Cubic Zr3Ni2Zn from first principles

The starting structure is that of Zr3Cu2Zn (Fd-3m), with Cu replaced by Ni.

VASP relaxed the atoms and the lattice in PBE, with PBE PAW potentials (Ni_pv, Zn, Zr_sv), a 520 eV cutoff, Gaussian smearing of 0.1 eV and 4×4×4 k-points along the computed cell's own vectors. The spins are collinear and spin–orbit coupling is left out, so no moment has an orbital part. An atom's moment is the part within a sphere round it, so the atoms' moments needn't add up to the cell's.

Computing times, on virtual CPUs of a shared Intel Xeon server
Method | k-points | Work | Runs | Total CPU time
PBE (VASP) | 4×4×4 | 1 cell of 24 atoms, relaxed | 4 | 3.8 h
A total includes any relaxation, mostly from another method's geometry, and further runs for band edges, spin states, other properties or references, whose cells and meshes can differ.

The PBE formation energy is against the pure elements, each relaxed by the same method, and has no fitted corrections. In a test on known compounds, such values lay typically 0.05 eV per atom from measured enthalpies, and over 0.18 in one case of ten. It doesn't show whether the crystal is stable against other compounds.

The crystal is cubic (Fd-3m). Its 24-atom cell in fractional coordinates:
a, b, c = 8.328, 8.328, 8.328 Å; α, β, γ = 60°, 60°, 60°
Ni 0.2526 0.9158 0.9158
Ni 0.9158 0.2526 0.9158
Ni 0.9158 0.9158 0.2526
Ni 0.9158 0.9158 0.9158
Ni 0.9974 0.3342 0.3342
Ni 0.3342 0.9974 0.3342
Ni 0.3342 0.3342 0.9974
Ni 0.3342 0.3342 0.3342
Zn 0.625 0.125 0.125
Zn 0.125 0.625 0.125
Zn 0.125 0.125 0.625
Zn 0.125 0.125 0.125
Zr 0.3031 0.3031 0.6969
Zr 0.6969 0.6969 0.3031
Zr 0.3031 0.6969 0.3031
Zr 0.6969 0.3031 0.6969
Zr 0.6969 0.3031 0.3031
Zr 0.3031 0.6969 0.6969
Zr 0.9469 0.9469 0.5531
Zr 0.5531 0.5531 0.9469
Zr 0.9469 0.5531 0.9469
Zr 0.5531 0.9469 0.5531
Zr 0.5531 0.9469 0.9469
Zr 0.9469 0.5531 0.5531

Spin moments in μB, in the same order of atoms:
PBE: 0.00 0.00 0.00 0.00 0.00 0.00 0.00 0.00 0.00 0.00 0.00 0.00 0.00 0.00 0.00 0.00 0.00 0.00 0.00 0.00 0.00 0.00 0.00 0.00

Property | Method and value
Net spin moment of the 24-atom cell | PBE gives 0.00 μB
Formation energy | PBE gives −0.309 eV/atom
Volume | PBE gives 17.02 Å³ per atom

In PBE the state given has no atom with a moment of 0.1 μB or more, and no gap or one of under 0.1 eV. Its spins started with sizes of 1.5 μB on Ni. The crystal was first relaxed from a start with parallel spins, and two other patterns of signs were then tried at that geometry. Both ended with much the same moments as the first. An order that wasn't tried may lie lower. The relaxation kept the symmetry of the atoms and their starting spins. Any distortions of under 0.02 Å were then averaged out.